Crystal record: Ba2InPbP (P21/m)

The starting structure is a calculated one from the Alexandria database (agm005002833).

The geometry is from r2SCAN (our DFT code, 500 eV cutoff) under symmetry constraints. Single-point runs followed with the hybrid HSE06 (our DFT code). Values from PBEsol (our DFT code) and the machine-learned potential PET-MAD-S 1.6 follow a separate relaxation.

Computing times, on virtual CPUs of a shared AMD EPYC server
Method | k-points | One run
r2SCAN (our DFT code) | 4×7×4 | 2.3 min on 1 CPU
r2SCAN (VASP) | 4×7×4 | not given
PBEsol (our DFT code) | 4×7×4 | 85 s on 1 CPU
r2SCAN+SOC (our DFT code) | 4×7×4 | 82 s on 4 CPUs
HSE06 (our DFT code) | 2×4×2 | 59 s on 2 CPUs
HSEsol (our DFT code) | 2×4×2 | 65 s on 2 CPUs
PET-MAD-S 1.6 | n/a | under 1 s on 1 CPU
One run is the wall time to compute the 10-atom cell from scratch, at fixed geometry with those k-points, plus any analysis of its bands, orbitals and charges, which differs between methods.

Spin-orbit coupling is left out of the properties listed below, though the crystal holds Pb. The formation energy's elemental references include orthorhombic P. The density of states is a broadened average over interpolated bands, and can be 20% or more from the value at the Fermi level itself.

data_Ba2InPbP
_symmetry_space_group_name_H-M 'P21/m'
_symmetry_Int_Tables_number 11
_cell_length_a 8.16
_cell_length_b 4.79
_cell_length_c 10.151
_cell_angle_alpha 90
_cell_angle_beta 107.01
_cell_angle_gamma 90
loop_
_atom_site_label
_atom_site_fract_x
_atom_site_fract_y
_atom_site_fract_z
P1 0.1647 0.25 0.1737
In1 0.4845 0.25 0.2657
Ba1 0.1855 0.75 0.3891
Ba2 0.7733 0.25 0.0255
Pb1 0.3068 0.25 0.6965

At 0 K, PBEsol finds no imaginary vibration at the zone centre.

Property | r2SCAN | HSE06 | PBEsol | PET-MAD-S 1.6
Band gap (eV) | 0.04 | 0.22 | 0.00 | n/a
Formation energy (eV/atom) | −0.898 | n/a | −0.706 | −0.905
Volume per atom (Å³) | 37.94 | n/a | 35.83 | 37.78
Bulk modulus (GPa) | n/a | n/a | 20 | 26
Density of states at E_F (states/eV per atom) | n/a | n/a | 0.15 | n/a
Shear modulus (GPa) | n/a | n/a | 13 | 14